Computed properties of Ru3Rh2CoAl6 (Immm)

The starting structure is that of RuRhAl2 (Fm-3m), with 1/3 of the Rh replaced by Co in one ordered arrangement.

r2SCAN: meta-GGA DFT (our DFT code), gave the structure
HSE06: hybrid DFT (our DFT code), at the r2SCAN geometry
PBEsol: plane-wave DFT (our DFT code), relaxed for itself
MACE-MPA-0: machine-learned potential, relaxed for itself

Computing times, on virtual CPUs of a shared AMD EPYC server
Method | k-points | One run
r2SCAN (our DFT code) | 8×8×8 | 1.9 min on 1 CPU
r2SCAN (VASP) | 8×8×8 | not given
PBEsol (our DFT code) | 8×8×8 | 75 s on 1 CPU
r2SCAN+rVV10 (our DFT code) | 8×8×8 | 60 s on 1 CPU
HSE06 (our DFT code) | 8×8×8 | 2.4 min on 12 CPUs
HSE03 (our DFT code) | 8×8×8 | 1.9 min on 12 CPUs
MACE-MPA-0 | n/a | under 1 s on 1 CPU
One run is the wall time to compute the 12-atom cell from scratch, at fixed geometry with those k-points, plus any analysis of its bands, orbitals and charges, which differs between methods.

The properties listed below are for a state with no moment on Co. HSE06 tends to make a metal's bands too wide and its moments too large, so a GGA is often nearer to measurement. The density of states is a broadened average over interpolated bands, and can be 20% or more from the value at the Fermi level itself.

data_Ru3Rh2CoAl6
_symmetry_space_group_name_H-M 'Immm'
_symmetry_Int_Tables_number 71
_cell_length_a 4.176
_cell_length_b 5.917
_cell_length_c 12.532
_cell_angle_alpha 90
_cell_angle_beta 90
_cell_angle_gamma 90
loop_
_atom_site_label
_atom_site_fract_x
_atom_site_fract_y
_atom_site_fract_z
Al1 0 0.2533 0.3358
Al2 0 0.2436 0
Co1 0.5 0 0
Ru1 0 0 0.1658
Ru2 0 0 0.5
Rh1 0 0.5 0.1666

At 0 K, PBEsol finds no imaginary vibration at the zone centre.

Property | r2SCAN | HSE06 | PBEsol | MACE-MPA-0
Formation energy (eV/atom) | −0.880 | n/a | −0.814 | −0.830
Volume per atom (Å³) | 12.90 | n/a | 12.83 | 13.24
Bulk modulus (GPa) | n/a | n/a | 213 | 208
Density of states within 0.4 eV of E_F (states/eV per atom) | 0.39 | 0.23 | 0.50 | n/a
Shear modulus (GPa) | n/a | n/a | 127 | 132
Debye temperature from elasticity (K) | n/a | n/a | 568 | 580
Highest phonon at Γ (cm⁻¹) | n/a | n/a | 372 | 344

It has no band gap in r2SCAN. It has none in HSE06 or HSE03 either.